Relaxed structures: Hf2AgCd

Biaxial strain was applied to Hf2AgCd in the (001) plane. Positive strain is tensile. The atoms and the rest of the lattice relaxed, so that the only stress is the imposed one.

Hf2AgCd (P4mm), -1.5% biaxial strain in the (001) plane, relaxed in PBE (Quantum ESPRESSO):
{"group": "P4mm", "cell": {"a": 3.151, "c": 8.332}, "sites": [["Ag", "1a", 0, 0, 0.3768], ["Cd", "1b", 0.5, 0.5, 0.609], ["Hf", "1a", 0, 0, 0.881], ["Hf", "1b", 0.5, 0.5, 0.1332]]}

Hf2AgCd (P4mm), +1.5% biaxial strain in the (001) plane, relaxed in PBE (Quantum ESPRESSO):
{"group": "P4mm", "cell": {"a": 3.247, "c": 7.988}, "sites": [["Ag", "1a", 0, 0, 0.377], ["Cd", "1b", 0.5, 0.5, 0.6057], ["Hf", "1a", 0, 0, 0.8811], ["Hf", "1b", 0.5, 0.5, 0.1362]]}

Hf2AgCd (P4mm), +3% biaxial strain in the (001) plane, relaxed in PBE (Quantum ESPRESSO):
{"group": "P4mm", "cell": {"a": 3.295, "c": 7.827}, "sites": [["Ag", "1a", 0, 0, 0.3769], ["Cd", "1b", 0.5, 0.5, 0.6047], ["Hf", "1a", 0, 0, 0.881], ["Hf", "1b", 0.5, 0.5, 0.1373]]}

Hf2AgCd (P4mm), +3% biaxial strain in the (001) plane, other dimensions held, relaxed in PBE (Quantum ESPRESSO):
{"group": "P4mm", "cell": {"a": 3.295, "c": 8.162}, "sites": [["Ag", "1a", 0, 0, 0.3736], ["Cd", "1b", 0.5, 0.5, 0.6061], ["Hf", "1a", 0, 0, 0.8847], ["Hf", "1b", 0.5, 0.5, 0.1356]]}
